Relaxed structures: Ti9Zn3CN2

In Ti9Zn3CN2, every Zn atom was replaced by Al, Mn, Cd or Hg. Each began in the structure of Ti9Zn3CN2, and the atoms and the lattice relaxed within its symmetry.

Ti9Zn3CN2 (P-3m1), relaxed in HSE06:
{"group": "P-3m1", "cell": {"a": 5.794, "c": 7.082}, "sites": [["C", "1b", 0, 0, 0.5], ["N", "2d", "1/3", "2/3", 0.165], ["Ti", "3e", 0, 0.5, 0], ["Ti", "6i", 0.1673, 0.3346, 0.333], ["Zn", "1a", 0, 0, 0], ["Zn", "2d", "1/3", "2/3", 0.6666]]}

Ti9Al3CN2 (P-3m1), relaxed in HSE06:
{"group": "P-3m1", "cell": {"a": 5.798, "c": 7.148}, "sites": [["Al", "1a", 0, 0, 0], ["Al", "2d", "1/3", "2/3", 0.6655], ["C", "1b", 0, 0, 0.5], ["N", "2d", "1/3", "2/3", 0.1653], ["Ti", "3e", 0, 0.5, 0], ["Ti", "6i", 0.1674, 0.3348, 0.3321]]}

Ti9Mn3CN2 (P-3m1), spin-polarized, unstable to distortion according to a learned potential, relaxed in PBEsol:
{"group": "P-3m1", "cell": {"a": 5.762, "c": 7.058}, "sites": [["C", "1b", 0, 0, 0.5], ["Mn", "1a", 0, 0, 0], ["Mn", "2d", "1/3", "2/3", 0.6679], ["N", "2d", "1/3", "2/3", 0.1645], ["Ti", "3e", 0, 0.5, 0], ["Ti", "6i", 0.1676, 0.3353, 0.3319]]}

Ti9Mn3CN2 (P-3m1), spin-polarized, unstable to distortion according to a learned potential, relaxed in HSE06:
{"group": "P-3m1", "cell": {"a": 5.859, "c": 7.17}, "sites": [["C", "1b", 0, 0, 0.5], ["Mn", "1a", 0, 0, 0], ["Mn", "2d", "1/3", "2/3", 0.6673], ["N", "2d", "1/3", "2/3", 0.1644], ["Ti", "3e", 0, 0.5, 0], ["Ti", "6i", 0.1679, 0.3357, 0.3318]]}

Ti9Cd3CN2 (P-3m1), relaxed in PBEsol:
{"group": "P-3m1", "cell": {"a": 5.876, "c": 7.189}, "sites": [["C", "1b", 0, 0, 0.5], ["Cd", "1a", 0, 0, 0], ["Cd", "2d", "1/3", "2/3", 0.6663], ["N", "2d", "1/3", "2/3", 0.1647], ["Ti", "3e", 0, 0.5, 0], ["Ti", "6i", 0.1674, 0.3349, 0.3322]]}

Ti9Cd3CN2 (P-3m1), relaxed in HSE06:
{"group": "P-3m1", "cell": {"a": 5.898, "c": 7.211}, "sites": [["C", "1b", 0, 0, 0.5], ["Cd", "1a", 0, 0, 0], ["Cd", "2d", "1/3", "2/3", 0.6667], ["N", "2d", "1/3", "2/3", 0.1651], ["Ti", "3e", 0, 0.5, 0], ["Ti", "6i", 0.1673, 0.3346, 0.3332]]}

Ti9Hg3CN2 (P-3m1), relaxed in PBEsol:
{"group": "P-3m1", "cell": {"a": 5.863, "c": 7.178}, "sites": [["C", "1b", 0, 0, 0.5], ["Hg", "1a", 0, 0, 0], ["Hg", "2d", "1/3", "2/3", 0.6665], ["N", "2d", "1/3", "2/3", 0.1649], ["Ti", "3e", 0, 0.5, 0], ["Ti", "6i", 0.1673, 0.3347, 0.3324]]}

Ti9Hg3CN2 (P-3m1), relaxed in HSE06:
{"group": "P-3m1", "cell": {"a": 5.88, "c": 7.198}, "sites": [["C", "1b", 0, 0, 0.5], ["Hg", "1a", 0, 0, 0], ["Hg", "2d", "1/3", "2/3", 0.6697], ["N", "2d", "1/3", "2/3", 0.1651], ["Ti", "3e", 0, 0.5, 0], ["Ti", "6i", 0.1677, 0.3354, 0.3363]]}

Ti9Hg3CN2 (P-3m1), held on the lattice of Ti9Zn3CN2, relaxed in r2SCAN:
{"group": "P-3m1", "cell": {"a": 5.811, "c": 7.105}, "sites": [["C", "1b", 0, 0, 0.5], ["Hg", "1a", 0, 0, 0], ["Hg", "2d", "1/3", "2/3", 0.6666], ["N", "2d", "1/3", "2/3", 0.165], ["Ti", "3e", 0, 0.5, 0], ["Ti", "6i", 0.1672, 0.3345, 0.3328]]}

Ti9Hg3CN2 (P-3m1), held on the lattice of Ti9Zn3CN2, relaxed in PBEsol:
{"group": "P-3m1", "cell": {"a": 5.772, "c": 7.059}, "sites": [["C", "1b", 0, 0, 0.5], ["Hg", "1a", 0, 0, 0], ["Hg", "2d", "1/3", "2/3", 0.6664], ["N", "2d", "1/3", "2/3", 0.1649], ["Ti", "3e", 0, 0.5, 0], ["Ti", "6i", 0.1673, 0.3347, 0.3324]]}

Ti9Hg3CN2 (P-3m1), held on the lattice of Ti9Zn3CN2, relaxed in HSE06:
{"group": "P-3m1", "cell": {"a": 5.794, "c": 7.082}, "sites": [["C", "1b", 0, 0, 0.5], ["Hg", "1a", 0, 0, 0], ["Hg", "2d", "1/3", "2/3", 0.6692], ["N", "2d", "1/3", "2/3", 0.1651], ["Ti", "3e", 0, 0.5, 0], ["Ti", "6i", 0.1677, 0.3353, 0.3357]]}
